Relaxed structures: Si3N4

In Si3N4, one Si atom in 18 was replaced by Be or Nb. All runs used one cell of 42 atoms, in which the atoms and the lattice relaxed.

Be substituting for Si in Si3N4 (P63/m), 1 in 18, spin-polarized, relaxed in r2SCAN:
42
Lattice="7.6035 0.0143 0 -3.7893 6.5914 0 0 0 8.7001" pbc="T T T"
Si 2.438 1.176 0.724
Si 5.394 1.478 0.727
N 1.025 2.194 0.724
N 3.815 2.208 0.718
Si 3.592 3.93 0.742
N -2.42 4.638 0.723
N 1.412 6.384 0.722
N 2.373 0.231 2.175
N 6.235 1.961 2.175
Si 0.205 2.658 2.175
N 0 4.403 2.175
N 2.799 4.407 2.175
Si -1.607 5.108 2.175
Be 1.427 5.464 2.175
Si 2.438 1.176 3.626
Si 5.394 1.478 3.623
N 1.025 2.194 3.626
N 3.815 2.208 3.633
Si 3.592 3.93 3.608
N -2.42 4.638 3.627
N 1.412 6.384 3.628
N 0.003 4.403 5.032
Si 1.411 5.452 5.04
N 2.379 0.224 5.078
N 6.234 1.979 5.077
Si 0.202 2.677 5.072
N 2.799 4.409 5.077
Si -1.59 5.093 5.073
Si 2.422 1.177 6.525
Si 5.403 1.5 6.525
N 1.023 2.206 6.525
N 3.815 2.201 6.525
Si 3.606 3.923 6.525
N -2.41 4.626 6.525
N 1.416 6.368 6.525
N 2.379 0.224 7.973
N 6.234 1.979 7.973
Si 0.202 2.677 7.979
N 0.003 4.403 8.019
N 2.799 4.409 7.973
Si -1.59 5.093 7.978
Si 1.411 5.452 8.01

Be substituting for Si in Si3N4 (P63/m), 1 in 18, spin-polarized, relaxed in PBEsol (doubtful):
42
Lattice="7.619 0.013 0 -3.7982 6.6015 0 0 0 8.716" pbc="T T T"
Si 2.451 1.167 0.728
Si 5.411 1.49 0.731
N 1.039 2.194 0.725
N 3.825 2.213 0.717
N -2.433 4.637 0.726
N 1.404 6.4 0.729
Si 3.585 3.94 0.751
N 2.384 0.219 2.179
N 6.258 1.973 2.179
Si 0.22 2.703 2.179
N 0.006 4.416 2.179
N 2.782 4.415 2.179
Si -1.582 5.088 2.179
Be 1.397 5.457 2.179
Si 2.451 1.167 3.63
Si 5.411 1.49 3.627
N 1.039 2.194 3.633
N 3.825 2.213 3.641
Si 3.585 3.94 3.607
N -2.433 4.637 3.632
N 1.404 6.4 3.629
Si 1.401 5.469 5.05
N 2.392 0.212 5.086
N 6.253 1.988 5.085
Si 0.217 2.681 5.081
N 0.002 4.407 5.07
N 2.79 4.417 5.085
Si -1.6 5.086 5.081
Si 2.437 1.165 6.537
Si 5.418 1.513 6.537
N 1.037 2.199 6.537
N 3.823 2.205 6.537
Si 3.598 3.929 6.537
N -2.429 4.628 6.537
N 1.414 6.389 6.537
N 2.392 0.212 7.988
N 6.253 1.988 7.989
Si 0.217 2.681 7.993
N 0.002 4.407 8.004
N 2.79 4.417 7.989
Si -1.6 5.086 7.993
Si 1.401 5.469 8.024

Nb substituting for Si in Si3N4 (P63/m), 1 in 18, spin-polarized, relaxed in r2SCAN:
42
Lattice="7.6458 0.0479 0 -3.7813 6.604 0 0 0 8.8311" pbc="T T T"
N 1.43 6.52 0.492
Si 2.48 1.175 0.724
Si 5.431 1.593 0.688
N 1.032 2.146 0.742
N 3.837 2.252 0.726
Si 3.631 3.972 0.731
N -2.448 4.68 0.705
N 2.549 0.184 2.208
N 6.264 1.869 2.208
Si 0.187 2.582 2.208
N -0.173 4.247 2.208
N 2.899 4.454 2.208
Si -1.661 5.062 2.208
Nb 1.238 5.631 2.208
Si 2.48 1.175 3.691
Si 5.431 1.593 3.728
N 1.032 2.146 3.673
N 3.837 2.252 3.69
Si 3.631 3.972 3.684
N -2.448 4.68 3.71
N 1.43 6.52 3.923
N 2.429 0.23 5.159
N 6.293 2.077 5.167
Si 0.248 2.692 5.153
N 0.045 4.421 5.153
N 2.83 4.422 5.17
Si -1.563 5.104 5.159
Si 1.438 5.454 5.227
Si 2.471 1.182 6.623
Si 5.47 1.561 6.623
N 1.056 2.197 6.623
N 3.866 2.22 6.623
Si 3.666 3.945 6.623
N -2.404 4.653 6.623
N 1.502 6.432 6.623
Si 1.438 5.454 8.02
N 2.429 0.23 8.087
N 6.293 2.077 8.079
Si 0.248 2.692 8.094
N 0.045 4.421 8.093
N 2.83 4.422 8.077
Si -1.563 5.104 8.088

Nb substituting for Si in Si3N4 (P63/m), 1 in 18, spin-polarized, relaxed in PBEsol:
42
Lattice="7.6565 0.0535 0 -3.7818 6.6152 0 0 0 8.8413" pbc="T T T"
N 1.426 6.544 0.496
Si 2.5 1.169 0.725
Si 5.445 1.612 0.694
N 1.049 2.144 0.742
N 3.844 2.265 0.731
Si 3.62 3.987 0.736
N -2.459 4.684 0.709
N 2.58 0.173 2.21
N 6.289 1.884 2.21
Si 0.21 2.588 2.21
N -0.156 4.258 2.21
N 2.87 4.481 2.21
Si -1.657 5.06 2.21
Nb 1.219 5.671 2.21
Si 2.5 1.169 3.696
Si 5.445 1.612 3.726
N 1.049 2.144 3.678
N 3.844 2.265 3.69
Si 3.62 3.987 3.684
N -2.459 4.684 3.711
N 1.426 6.544 3.925
N 2.44 0.22 5.165
N 6.311 2.091 5.172
Si 0.263 2.696 5.158
N 0.045 4.426 5.158
N 2.825 4.434 5.176
Si -1.568 5.102 5.163
Si 1.432 5.471 5.233
Si 2.486 1.175 6.631
Si 5.484 1.577 6.631
N 1.07 2.198 6.631
N 3.874 2.227 6.631
Si 3.662 3.953 6.631
N -2.413 4.656 6.631
N 1.502 6.455 6.631
Si 1.432 5.471 8.029
N 2.44 0.22 8.097
N 6.311 2.091 8.09
Si 0.263 2.696 8.104
N 0.045 4.426 8.104
N 2.825 4.434 8.086
Si -1.568 5.102 8.099
